Relaxed structures: FeGe2

In FeGe2, one Ge atom in 16 was replaced by Zn, In or Bi. All runs used one cell of 24 atoms, in which the atoms and the lattice relaxed.

Zn substituting for Ge in FeGe2 (I4/mcm), 1 in 16, spin-polarized, relaxed in r2SCAN:
{"group": "Imm2", "cell": {"a": 8.422, "b": 9.764, "c": 8.37}, "sites": [["Fe", "8e", 0.2434, 0.3735, 0.2529], ["Fe", "8e", 0.2492, 0.3756, 0.7472], ["Ge", "2a", 0, 0, 0.3422], ["Ge", "2b", 0, 0.5, 0.3492], ["Ge", "2b", 0, 0.5, 0.6545], ["Ge", "4c", 0.1544, 0, 0.9962], ["Ge", "4c", 0.1568, 0.5, 0.0022], ["Ge", "4d", 0, 0.2436, 0.8411], ["Ge", "4d", 0, 0.249, 0.1516], ["Ge", "8e", 0.1531, 0.2415, 0.5021], ["Zn", "2a", 0, 0, 0.6627]]}

Zn substituting for Ge in FeGe2 (I4/mcm), 1 in 16, spin-polarized, relaxed in PBEsol:
{"group": "Imm2", "cell": {"a": 8.27, "b": 9.696, "c": 8.21}, "sites": [["Fe", "8e", 0.2432, 0.3732, 0.2527], ["Fe", "8e", 0.2495, 0.3757, 0.7478], ["Ge", "2a", 0, 0, 0.3399], ["Ge", "2b", 0, 0.5, 0.3471], ["Ge", "2b", 0, 0.5, 0.6574], ["Ge", "4c", 0.1573, 0, 0.9963], ["Ge", "4c", 0.1592, 0.5, 0.0022], ["Ge", "4d", 0, 0.2446, 0.8392], ["Ge", "4d", 0, 0.2494, 0.1537], ["Ge", "8e", 0.1553, 0.244, 0.5017], ["Zn", "2a", 0, 0, 0.664]]}

Zn substituting for Ge in FeGe2 (I4/mcm), 1 in 16, spin-polarized, relaxed in HSE06 (doubtful):
{"group": "Imm2", "cell": {"a": 8.548, "b": 9.945, "c": 8.536}, "sites": [["Fe", "8e", 0.2439, 0.3733, 0.2542], ["Fe", "8e", 0.2476, 0.3749, 0.7484], ["Ge", "2a", 0, 0, 0.3172], ["Ge", "2b", 0, 0.5, 0.3519], ["Ge", "2b", 0, 0.5, 0.6542], ["Ge", "4c", 0.1549, 0, 0.9971], ["Ge", "4c", 0.1572, 0.5, 0.0029], ["Ge", "4d", 0, 0.2466, 0.8445], ["Ge", "4d", 0, 0.25, 0.1498], ["Ge", "8e", 0.1521, 0.2395, 0.5018], ["Zn", "2a", 0, 0, 0.6707]]}

In substituting for Ge in FeGe2 (I4/mcm), 1 in 16, spin-polarized, relaxed in r2SCAN:
{"group": "Imm2", "cell": {"a": 8.503, "b": 9.85, "c": 8.443}, "sites": [["Fe", "8e", 0.241, 0.3722, 0.2538], ["Fe", "8e", 0.2489, 0.3757, 0.7483], ["Ge", "2a", 0, 0, 0.3292], ["Ge", "2b", 0, 0.5, 0.3487], ["Ge", "2b", 0, 0.5, 0.6542], ["Ge", "4c", 0.1551, 0.5, 0.0013], ["Ge", "4c", 0.1553, 0, 0.9972], ["Ge", "4d", 0, 0.2496, 0.1539], ["Ge", "4d", 0, 0.2513, 0.8465], ["Ge", "8e", 0.1547, 0.2484, 0.502], ["In", "2a", 0, 0, 0.6536]]}

In substituting for Ge in FeGe2 (I4/mcm), 1 in 16, spin-polarized, relaxed in PBEsol:
{"group": "Imm2", "cell": {"a": 8.32, "b": 9.777, "c": 8.253}, "sites": [["Fe", "8e", 0.2406, 0.3716, 0.254], ["Fe", "8e", 0.249, 0.376, 0.7485], ["Ge", "2a", 0, 0, 0.3275], ["Ge", "2b", 0, 0.5, 0.3463], ["Ge", "2b", 0, 0.5, 0.6564], ["Ge", "4c", 0.1569, 0.5, 0.0017], ["Ge", "4c", 0.1582, 0, 0.9972], ["Ge", "4d", 0, 0.2499, 0.1558], ["Ge", "4d", 0, 0.2517, 0.844], ["Ge", "8e", 0.1568, 0.2483, 0.5017], ["In", "2a", 0, 0, 0.6561]]}

In substituting for Ge in FeGe2 (I4/mcm), 1 in 16, spin-polarized, relaxed in HSE06:
{"group": "Imm2", "cell": {"a": 8.616, "b": 10.008, "c": 8.581}, "sites": [["Fe", "8e", 0.2413, 0.3728, 0.2538], ["Fe", "8e", 0.2486, 0.3754, 0.7486], ["Ge", "2a", 0, 0, 0.3302], ["Ge", "2b", 0, 0.5, 0.3512], ["Ge", "2b", 0, 0.5, 0.6548], ["Ge", "4c", 0.154, 0.5, 0.0011], ["Ge", "4c", 0.1543, 0, 0.9978], ["Ge", "4d", 0, 0.2462, 0.1522], ["Ge", "4d", 0, 0.2515, 0.8472], ["Ge", "8e", 0.1536, 0.249, 0.5017], ["In", "2a", 0, 0, 0.6509]]}

Bi substituting for Ge in FeGe2 (I4/mcm), 1 in 16, spin-polarized, relaxed in r2SCAN:
{"group": "Imm2", "cell": {"a": 8.539, "b": 9.941, "c": 8.489}, "sites": [["Bi", "2a", 0, 0, 0.6452], ["Fe", "8e", 0.2415, 0.3721, 0.2534], ["Fe", "8e", 0.2492, 0.3749, 0.7513], ["Ge", "2a", 0, 0, 0.3152], ["Ge", "2b", 0, 0.5, 0.3473], ["Ge", "2b", 0, 0.5, 0.656], ["Ge", "4c", 0.1518, 0.5, 0.999], ["Ge", "4c", 0.1567, 0, 0.9992], ["Ge", "4d", 0, 0.2518, 0.1564], ["Ge", "4d", 0, 0.2576, 0.8509], ["Ge", "8e", 0.156, 0.2563, 0.5017]]}

Bi substituting for Ge in FeGe2 (I4/mcm), 1 in 16, spin-polarized, relaxed in PBEsol:
{"group": "Imm2", "cell": {"a": 8.33, "b": 9.883, "c": 8.278}, "sites": [["Bi", "2a", 0, 0, 0.6484], ["Fe", "8e", 0.2416, 0.3712, 0.2536], ["Fe", "8e", 0.2491, 0.3761, 0.751], ["Ge", "2a", 0, 0, 0.3154], ["Ge", "2b", 0, 0.5, 0.3446], ["Ge", "2b", 0, 0.5, 0.6568], ["Ge", "4c", 0.1536, 0.5, 0.0006], ["Ge", "4c", 0.1596, 0, 0.9984], ["Ge", "4d", 0, 0.2516, 0.1582], ["Ge", "4d", 0, 0.2568, 0.8482], ["Ge", "8e", 0.1582, 0.2541, 0.5015]]}

Bi substituting for Ge in FeGe2 (I4/mcm), 1 in 16, spin-polarized, relaxed in HSE06 (doubtful):
{"group": "Imm2", "cell": {"a": 8.692, "b": 10.061, "c": 8.653}, "sites": [["Bi", "2a", 0, 0, 0.6432], ["Fe", "8e", 0.2419, 0.3726, 0.2524], ["Fe", "8e", 0.2488, 0.3751, 0.7519], ["Ge", "2a", 0, 0, 0.3175], ["Ge", "2b", 0, 0.5, 0.3495], ["Ge", "2b", 0, 0.5, 0.6545], ["Ge", "4c", 0.1503, 0.5, 0.9992], ["Ge", "4c", 0.1551, 0, 0.999], ["Ge", "4d", 0, 0.2496, 0.1551], ["Ge", "4d", 0, 0.2559, 0.8523], ["Ge", "8e", 0.1547, 0.2563, 0.5017]]}
